Relaxed structures: Hg3Zn3Se3Te2S

One point defect at a time was put into Hg3Zn3Se3Te2S: Hg-on-Zn antisite; Se vacancy; Hg interstitial. The perfect cell has 36 atoms. Its lattice was held, and the atoms relaxed.

Hg3Zn3Se3Te2S (P31m), relaxed in r2SCAN:
{"group": "P31m", "cell": {"a": 7.339, "c": 7.006}, "sites": [["Hg", "1a", 0, 0, 0.5282], ["Hg", "2b", "1/3", "2/3", 0.4903], ["S", "1a", 0, 0, 0.8942], ["Se", "3c", 0, 0.6771, 0.3532], ["Te", "2b", "1/3", "2/3", 0.8886], ["Zn", "3c", 0, 0.6947, 0.0034]]}

A neutral Hg-on-Zn antisite in Hg3Zn3Se3Te2S (P31m), 36-atom cell, relaxed in r2SCAN:
36
Lattice="0 -7.3395 -7.0056 6.3562 -3.6697 7.0056 -6.3562 -3.6697 7.0056" pbc="T T T"
Se -2.154 -8.574 -4.539
Se 2.114 -8.465 -4.538
Se 0.061 -4.928 -4.378
Te 4.092 -9.852 -0.861
S -4.11 -9.86 -0.806
Te 0.004 -9.793 -0.777
Te -2.126 -6.126 -0.744
S 2.114 -6.114 -0.707
Te 0.005 -2.435 -0.744
Zn -2.274 -8.682 0.021
Zn 2.092 -8.352 0.034
Zn 0.168 -4.99 0.035
Se 0.106 -12.294 2.489
Se -2.206 -8.607 2.467
Se 2.13 -8.475 2.474
Se -4.246 -4.856 2.466
Se 0.059 -4.927 2.486
Se 4.167 -4.947 2.474
Hg -0.005 -9.791 3.35
Hg -2.116 -6.132 3.442
Hg 0.015 -2.441 3.442
Hg 4.212 -9.781 3.483
Hg -4.22 -9.796 3.748
Hg 2.106 -6.109 3.712
Te -0.016 -9.627 6.145
Te -2.111 -6.116 6.229
S 2.12 -6.117 6.272
Hg 0.106 -12.294 6.971
Zn -2.315 -8.645 7.039
Zn 2.131 -8.344 7.035
Zn 0.182 -4.998 7.045
Zn 4.054 -5.013 7.035
Zn -4.212 -4.698 7.027
Hg -2.117 -6.11 10.355
Hg -0.017 -9.767 10.489
Hg 2.206 -6.167 10.666

A neutral Hg-on-Zn antisite in Hg3Zn3Se3Te2S (P31m), 36-atom cell, relaxed in PBE:
36
Lattice="0 -7.4361 -7.0764 6.4399 -3.7181 7.0764 -6.4399 -3.7181 7.0764" pbc="T T T"
Se -2.181 -8.688 -4.578
Se 2.144 -8.585 -4.58
Se 0.057 -4.99 -4.411
Te 4.148 -9.98 -0.862
S -4.17 -9.986 -0.823
Te 0.005 -9.921 -0.784
Te -2.157 -6.207 -0.742
S 2.141 -6.193 -0.725
Te 0.003 -2.464 -0.742
Zn -2.309 -8.803 0.018
Zn 2.118 -8.456 0.034
Zn 0.171 -5.056 0.036
Se 0.096 -12.449 2.518
Se -2.226 -8.718 2.496
Se 2.162 -8.599 2.505
Se 0.061 -4.992 2.518
Se 4.235 -5.009 2.505
Se -4.3 -4.921 2.499
Hg -0.002 -9.915 3.39
Hg 4.274 -9.916 3.525
Hg -2.141 -6.21 3.47
Hg 0.014 -2.476 3.47
Hg 2.144 -6.195 3.719
Hg -4.272 -9.927 3.758
Te -0.016 -9.756 6.214
Te -2.139 -6.198 6.292
S 2.146 -6.196 6.323
Hg 0.107 -12.455 7.056
Zn -2.351 -8.76 7.11
Zn 2.154 -8.446 7.107
Zn 0.185 -5.064 7.113
Zn 4.098 -5.079 7.107
Zn -4.264 -4.753 7.095
Hg -2.147 -6.195 10.466
Hg -0.008 -9.897 10.602
Hg 2.222 -6.24 10.75

A neutral Se vacancy in Hg3Zn3Se3Te2S (P31m), 36-atom cell, relaxed in r2SCAN:
35
Lattice="0 -7.3395 -7.0056 6.3562 -3.6697 7.0056 -6.3562 -3.6697 7.0056" pbc="T T T"
S -4.126 -9.85 -0.768
Te 4.277 -9.816 -0.755
S 2.204 -6.165 -0.788
Te 0.087 -9.82 -0.723
Te -2.011 -6.136 -0.717
Te 0.071 -2.53 -0.717
Zn -2.198 -8.685 0.122
Zn 2.175 -8.297 0.073
Zn 0.386 -5.116 0.097
Se -4.223 -11.836 2.533
Se -2.455 -8.774 2.533
Se 2.095 -8.511 2.542
Se -4.082 -4.929 2.491
Se 0.077 -4.938 2.532
Se 4.181 -4.899 2.542
Se -2.01 -1.339 2.491
Se 0.133 -12.309 2.552
Hg -5.862 -8.848 2.568
Hg -0.186 -9.771 3.39
Hg -1.951 -6.414 3.497
Hg 0.342 -2.442 3.497
Hg 3.96 -10.014 3.57
Hg 2.128 -6.122 3.754
Te 0.046 -9.805 6.25
Te -2.046 -6.175 6.283
S 2.177 -6.15 6.325
Zn 0.265 -12.385 6.67
Zn -2.321 -8.745 7.078
Zn 2.183 -8.401 7.051
Zn 0.229 -5.025 7.104
Zn 4.13 -5.029 7.051
Zn -4.171 -4.763 7.128
Hg -2.225 -5.963 10.396
Hg 0.059 -9.431 10.576
Hg 2.247 -6.19 10.646

A neutral Se vacancy in Hg3Zn3Se3Te2S (P31m), 36-atom cell, relaxed in PBE:
35
Lattice="0 -7.4361 -7.0764 6.4399 -3.7181 7.0764 -6.4399 -3.7181 7.0764" pbc="T T T"
S -4.174 -9.984 -0.795
Te 4.334 -9.941 -0.768
S 2.233 -6.247 -0.762
Te 0.096 -9.945 -0.73
Te -2.04 -6.216 -0.703
Te 0.07 -2.561 -0.703
Zn -2.225 -8.801 0.121
Zn 2.209 -8.408 0.084
Zn 0.394 -5.185 0.121
Se -4.142 -4.997 2.52
Se -2.037 -1.351 2.52
Se 0.124 -12.465 2.569
Se -4.263 -11.995 2.559
Hg -5.934 -8.968 2.577
Se -2.477 -8.901 2.559
Se 2.126 -8.633 2.581
Se 0.066 -4.995 2.579
Se 4.246 -4.96 2.581
Hg -0.179 -9.898 3.418
Hg -1.995 -6.507 3.528
Hg 0.345 -2.455 3.528
Hg 3.995 -10.161 3.634
Hg 2.155 -6.202 3.76
Te 0.043 -9.937 6.308
Te -2.073 -6.265 6.347
S 2.206 -6.231 6.377
Zn 0.277 -12.553 6.691
Zn 2.202 -8.509 7.118
Zn 4.177 -5.088 7.118
Zn -2.347 -8.863 7.161
Zn 0.234 -5.093 7.16
Zn -4.224 -4.827 7.197
Hg -2.251 -6.05 10.494
Hg 0.064 -9.533 10.71
Hg 2.267 -6.266 10.714

A neutral Hg interstitial in Hg3Zn3Se3Te2S (P31m), 36-atom cell, relaxed in r2SCAN:
37
Lattice="0 -7.3395 -7.0056 6.3562 -3.6697 7.0056 -6.3562 -3.6697 7.0056" pbc="T T T"
Se 2.119 -8.58 -4.605
Se -2.205 -8.593 -4.481
Te 0.048 -9.787 -0.769
Te 4.19 -9.787 -0.769
Te -2.099 -6.073 -0.753
S -4.237 -9.77 -0.742
Te -0.094 -2.409 -0.702
S 2.119 -6.242 -0.545
Zn -2.243 -8.645 -0.101
Zn 0.225 -5.055 0.092
Zn 2.119 -8.392 0.193
Se -1.999 -8.505 2.305
Se 6.236 -8.505 2.305
Se 0.086 -12.262 2.524
Se 0.135 -4.871 2.527
Se 4.103 -4.871 2.527
Se -4.237 -4.824 2.48
Se 2.119 -8.559 2.608
Hg -4.237 -9.788 2.991
Hg -2.009 -6.014 3.445
Hg -0.051 -9.807 3.504
Hg 4.289 -9.807 3.504
Hg -0.032 -2.395 3.489
Hg 2.119 -6.192 3.742
Hg -4.237 -7.615 4.69
Te -0.02 -9.742 6.252
Te -2.025 -6.079 6.304
S 2.119 -6.101 6.305
Zn 0.124 -12.315 6.905
Zn 2.119 -8.334 7.047
Zn -4.237 -4.697 6.957
Zn -2.344 -8.725 7.098
Zn 0.229 -4.95 7.092
Zn 4.009 -4.95 7.092
Hg -0.11 -9.684 10.45
Hg -2.087 -6.065 10.495
Hg 2.119 -6.157 10.722

A neutral Hg interstitial in Hg3Zn3Se3Te2S (P31m), 36-atom cell, relaxed in PBE:
37
Lattice="0 -7.4361 -7.0764 6.4399 -3.7181 7.0764 -6.4399 -3.7181 7.0764" pbc="T T T"
Se -2.222 -8.698 -4.524
S -4.293 -9.903 -0.766
Te 0.047 -9.912 -0.766
Te 4.246 -9.912 -0.766
Te -2.127 -6.155 -0.753
Te -0.089 -2.45 -0.709
S 2.147 -6.303 -0.531
Zn -2.279 -8.761 -0.1
Zn 0.223 -5.119 0.109
Zn 2.147 -8.491 0.188
Se -2.031 -8.626 2.341
Se 6.324 -8.626 2.341
Se 2.147 -1.272 2.422
Se -4.293 -4.886 2.51
Se 0.076 -12.416 2.552
Se 2.147 -8.659 2.639
Se 0.115 -4.936 2.574
Se 4.178 -4.936 2.574
Hg -4.293 -9.92 2.94
Hg -0.034 -9.935 3.539
Hg 4.328 -9.935 3.539
Hg -2.057 -6.101 3.477
Hg -0.031 -2.423 3.531
Hg 2.147 -6.252 3.761
Hg -4.293 -7.743 4.746
Te -0.02 -9.873 6.323
Te -2.057 -6.168 6.368
S 2.147 -6.18 6.365
Zn 0.132 -12.479 6.976
Zn -4.293 -4.764 7.016
Zn 2.147 -8.442 7.116
Zn -2.369 -8.837 7.186
Zn 0.227 -5.021 7.156
Zn 4.067 -5.021 7.156
Hg -0.09 -9.819 10.554
Hg -2.116 -6.141 10.607
Hg 2.147 -6.22 10.796
